Relaxed structures: In3GaAl2N6

Biaxial strain was applied to In3GaAl2N6 in the (001) plane. Positive strain is tensile. Indices refer to the conventional cell of the ordered crystal (Cm). The atoms and the rest of the lattice relaxed, so that the only stress is the imposed one.

In3GaAl2N6 (Cm), -2.4% biaxial strain in the (001) plane, relaxed in PBEsol (VASP):
{"group": "Cm", "cell": {"a": 11.943, "b": 3.238, "c": 8.087, "beta": 104.38}, "sites": [["Al", "2a", 0.0531, 0, 0.6243], ["Al", "2a", 0.4469, 0, 0.8821], ["Ga", "2a", 0.2196, 0.5, 0.9335], ["In", "2a", 0.1087, 0, 0.2156], ["In", "2a", 0.2767, 0.5, 0.5684], ["In", "2a", 0.3902, 0, 0.2697], ["N", "2a", 0.0909, 0.5, 0.0433], ["N", "2a", 0.1381, 0.5, 0.692], ["N", "2a", 0.2622, 0, 0.4025], ["N", "2a", 0.319, 0, 0.9922], ["N", "2a", 0.4389, 0.5, 0.7537], ["N", "2a", 0.4957, 0.5, 0.3826]]}

In3GaAl2N6 (Cm), -1.2% biaxial strain in the (001) plane, relaxed in PBEsol (VASP):
{"group": "Cm", "cell": {"a": 12.09, "b": 3.278, "c": 8.016, "beta": 104.59}, "sites": [["Al", "2a", 0.0533, 0, 0.6246], ["Al", "2a", 0.4471, 0, 0.8821], ["Ga", "2a", 0.2197, 0.5, 0.9341], ["In", "2a", 0.1089, 0, 0.2159], ["In", "2a", 0.2767, 0.5, 0.5692], ["In", "2a", 0.3905, 0, 0.271], ["N", "2a", 0.0913, 0.5, 0.0439], ["N", "2a", 0.1374, 0.5, 0.6904], ["N", "2a", 0.2625, 0, 0.4034], ["N", "2a", 0.3183, 0, 0.9904], ["N", "2a", 0.4395, 0.5, 0.7543], ["N", "2a", 0.4949, 0.5, 0.3808]]}

In3GaAl2N6 (Cm), +1.2% biaxial strain in the (001) plane, relaxed in PBEsol (VASP):
{"group": "Cm", "cell": {"a": 12.384, "b": 3.357, "c": 7.87, "beta": 105.0}, "sites": [["Al", "2a", 0.0537, 0, 0.6249], ["Al", "2a", 0.4476, 0, 0.8823], ["Ga", "2a", 0.2195, 0.5, 0.9349], ["In", "2a", 0.1091, 0, 0.2168], ["In", "2a", 0.2772, 0.5, 0.5709], ["In", "2a", 0.3909, 0, 0.2735], ["N", "2a", 0.0919, 0.5, 0.0453], ["N", "2a", 0.1361, 0.5, 0.6868], ["N", "2a", 0.2633, 0, 0.4053], ["N", "2a", 0.3171, 0, 0.9866], ["N", "2a", 0.4408, 0.5, 0.7557], ["N", "2a", 0.4928, 0.5, 0.3768]]}

In3GaAl2N6 (Cm), +2.4% biaxial strain in the (001) plane, relaxed in PBEsol (VASP):
{"group": "Cm", "cell": {"a": 12.531, "b": 3.397, "c": 7.797, "beta": 105.23}, "sites": [["Al", "2a", 0.0538, 0, 0.6251], ["Al", "2a", 0.4478, 0, 0.8824], ["Ga", "2a", 0.2194, 0.5, 0.9353], ["In", "2a", 0.1093, 0, 0.2173], ["In", "2a", 0.2773, 0.5, 0.5716], ["In", "2a", 0.3911, 0, 0.2747], ["N", "2a", 0.0923, 0.5, 0.0461], ["N", "2a", 0.1355, 0.5, 0.685], ["N", "2a", 0.2637, 0, 0.4063], ["N", "2a", 0.3165, 0, 0.9848], ["N", "2a", 0.4414, 0.5, 0.7564], ["N", "2a", 0.4918, 0.5, 0.3748]]}

In3GaAl2N6 (Cm), +2.4% biaxial strain in the (001) plane, other dimensions held, relaxed in PBEsol (VASP):
{"group": "Cm", "cell": {"a": 12.531, "b": 3.397, "c": 7.956, "beta": 105.11}, "sites": [["Al", "2a", 0.0535, 0, 0.6246], ["Al", "2a", 0.4477, 0, 0.8825], ["Ga", "2a", 0.2192, 0.5, 0.9345], ["In", "2a", 0.1092, 0, 0.2167], ["In", "2a", 0.277, 0.5, 0.5702], ["In", "2a", 0.391, 0, 0.2747], ["N", "2a", 0.0919, 0.5, 0.0457], ["N", "2a", 0.1364, 0.5, 0.6867], ["N", "2a", 0.2632, 0, 0.4054], ["N", "2a", 0.3173, 0, 0.9873], ["N", "2a", 0.4409, 0.5, 0.7552], ["N", "2a", 0.4928, 0.5, 0.3764]]}
